Relaxed structures: Mg2CdSn3O6

In Mg2CdSn3O6, every Cd atom was replaced by Zn or Ge. Each began in the structure of Mg2CdSn3O6, and the atoms and the lattice relaxed within its symmetry.

Mg2CdSn3O6 (Cm), relaxed in HSE06 (VASP):
{"group": "Cm", "cell": {"a": 14.407, "b": 5.424, "c": 5.461, "beta": 101.43}, "sites": [["Cd", "2a", 0.2062, 0, 0.6612], ["Mg", "2a", 0.0246, 0.5, 0.4024], ["Mg", "2a", 0.3606, 0.5, 0.0669], ["O", "4b", 0.0807, 0.2554, 0.6662], ["O", "4b", 0.2535, 0.256, 0.9974], ["O", "4b", 0.419, 0.2495, 0.3238], ["Sn", "2a", 0.1327, 0.5, 0.9732], ["Sn", "2a", 0.3024, 0, 0.2803], ["Sn", "2a", 0.4671, 0.5, 0.6412]]}

Mg2CdSn3O6 (Cm), relaxed in PBEsol (VASP):
{"group": "Cm", "cell": {"a": 14.385, "b": 5.438, "c": 5.445, "beta": 101.0}, "sites": [["Cd", "2a", 0.2059, 0, 0.6632], ["Mg", "2a", 0.0247, 0.5, 0.402], ["Mg", "2a", 0.3607, 0.5, 0.0667], ["O", "4b", 0.0811, 0.2553, 0.6653], ["O", "4b", 0.2536, 0.2559, 0.9958], ["O", "4b", 0.4194, 0.2496, 0.3227], ["Sn", "2a", 0.1322, 0.5, 0.9751], ["Sn", "2a", 0.3017, 0, 0.2828], ["Sn", "2a", 0.4665, 0.5, 0.6424]]}

Mg2CdSn3O6 (Cm), relaxed in r2SCAN (VASP):
{"group": "Cm", "cell": {"a": 14.397, "b": 5.429, "c": 5.459, "beta": 101.32}, "sites": [["Cd", "2a", 0.2061, 0, 0.6612], ["Mg", "2a", 0.0246, 0.5, 0.4029], ["Mg", "2a", 0.3606, 0.5, 0.0672], ["O", "4b", 0.0807, 0.2557, 0.6661], ["O", "4b", 0.2537, 0.2564, 0.9967], ["O", "4b", 0.4194, 0.2497, 0.3227], ["Sn", "2a", 0.1324, 0.5, 0.9748], ["Sn", "2a", 0.3022, 0, 0.281], ["Sn", "2a", 0.4666, 0.5, 0.642]]}

Mg2ZnSn3O6 (Cm), relaxed in PBEsol (VASP):
{"group": "Cm", "cell": {"a": 14.155, "b": 5.394, "c": 5.284, "beta": 99.72}, "sites": [["Mg", "2a", 0.0247, 0.5, 0.3891], ["Mg", "2a", 0.3598, 0.5, 0.0673], ["O", "4b", 0.0883, 0.2495, 0.6472], ["O", "4b", 0.2527, 0.2488, 0.9889], ["O", "4b", 0.4169, 0.2491, 0.3312], ["Sn", "2a", 0.1324, 0.5, 0.9636], ["Sn", "2a", 0.2965, 0, 0.3031], ["Sn", "2a", 0.4696, 0.5, 0.6459], ["Zn", "2a", 0.2011, 0, 0.6965]]}

Mg2ZnSn3O6 (Cm), relaxed in r2SCAN (VASP):
{"group": "Cm", "cell": {"a": 14.142, "b": 5.384, "c": 5.295, "beta": 99.92}, "sites": [["Mg", "2a", 0.025, 0.5, 0.39], ["Mg", "2a", 0.3599, 0.5, 0.0669], ["O", "4b", 0.0877, 0.2499, 0.6485], ["O", "4b", 0.2528, 0.2493, 0.9899], ["O", "4b", 0.4171, 0.2492, 0.3305], ["Sn", "2a", 0.1324, 0.5, 0.9636], ["Sn", "2a", 0.297, 0, 0.3013], ["Sn", "2a", 0.4694, 0.5, 0.6446], ["Zn", "2a", 0.2013, 0, 0.6956]]}

Mg2GeSn3O6 (Cm), unstable to distortion according to a learned potential, relaxed in PBEsol (VASP):
{"group": "Cm", "cell": {"a": 15.834, "b": 5.34, "c": 5.131, "beta": 108.62}, "sites": [["Ge", "2a", 0.3216, 0.5, 0.3227], ["Mg", "2a", 0.1482, 0, 0.9911], ["Mg", "2a", 0.475, 0, 0.6025], ["O", "4b", 0.0734, 0.248, 0.7195], ["O", "4b", 0.2513, 0.2521, 0.0219], ["O", "4b", 0.4203, 0.2544, 0.2961], ["Sn", "2a", 0.0351, 0, 0.3686], ["Sn", "2a", 0.1774, 0.5, 0.6733], ["Sn", "2a", 0.3527, 0, 0.9668]]}

Mg2GeSn3O6 (Cm), unstable to distortion according to a learned potential, relaxed in r2SCAN (VASP):
{"group": "Cm", "cell": {"a": 15.839, "b": 5.33, "c": 5.18, "beta": 109.07}, "sites": [["Ge", "2a", 0.3218, 0.5, 0.3233], ["Mg", "2a", 0.1479, 0, 0.3063], ["Mg", "2a", 0.4749, 0, 0.3481], ["O", "4b", 0.0734, 0.2478, 0.4287], ["O", "4b", 0.2514, 0.2524, 0.4807], ["O", "4b", 0.4203, 0.2542, 0.5444], ["Sn", "2a", 0.035, 0, 0.7003], ["Sn", "2a", 0.1771, 0.5, 0.678], ["Sn", "2a", 0.353, 0, 0.7367]]}

Mg2GeSn3O6 (Cm), held on the lattice of Mg2CdSn3O6, relaxed in HSE06 (VASP):
{"group": "Cm", "cell": {"a": 14.407, "b": 5.425, "c": 5.461, "beta": 101.43}, "sites": [["Ge", "2a", 0.1886, 0, 0.7102], ["Mg", "2a", 0.0311, 0.5, 0.4148], ["Mg", "2a", 0.361, 0.5, 0.0357], ["O", "4b", 0.076, 0.2513, 0.6991], ["O", "4b", 0.2497, 0.2496, 0.9803], ["O", "4b", 0.4319, 0.2572, 0.2899], ["Sn", "2a", 0.1337, 0.5, 0.9985], ["Sn", "2a", 0.3141, 0, 0.2952], ["Sn", "2a", 0.4565, 0.5, 0.6068]]}

Mg2GeSn3O6 (Cm), held on the lattice of Mg2CdSn3O6, relaxed in PBEsol (VASP):
{"group": "Cm", "cell": {"a": 14.385, "b": 5.438, "c": 5.445, "beta": 101.01}, "sites": [["Ge", "2a", 0.1888, 0, 0.7086], ["Mg", "2a", 0.0306, 0.5, 0.4154], ["Mg", "2a", 0.361, 0.5, 0.0373], ["O", "4b", 0.0763, 0.2515, 0.6974], ["O", "4b", 0.2503, 0.2503, 0.9804], ["O", "4b", 0.4321, 0.257, 0.289], ["Sn", "2a", 0.1334, 0.5, 0.0002], ["Sn", "2a", 0.313, 0, 0.2966], ["Sn", "2a", 0.4558, 0.5, 0.6082]]}

Mg2GeSn3O6 (Cm), held on the lattice of Mg2CdSn3O6, relaxed in r2SCAN (VASP):
{"group": "Cm", "cell": {"a": 14.396, "b": 5.429, "c": 5.459, "beta": 101.32}, "sites": [["Ge", "2a", 0.1879, 0, 0.7085], ["Mg", "2a", 0.0309, 0.5, 0.4168], ["Mg", "2a", 0.3611, 0.5, 0.0361], ["O", "4b", 0.0758, 0.2516, 0.7002], ["O", "4b", 0.2502, 0.2494, 0.9789], ["O", "4b", 0.4324, 0.2571, 0.2884], ["Sn", "2a", 0.1338, 0.5, 0.0013], ["Sn", "2a", 0.314, 0, 0.2949], ["Sn", "2a", 0.4556, 0.5, 0.6074]]}
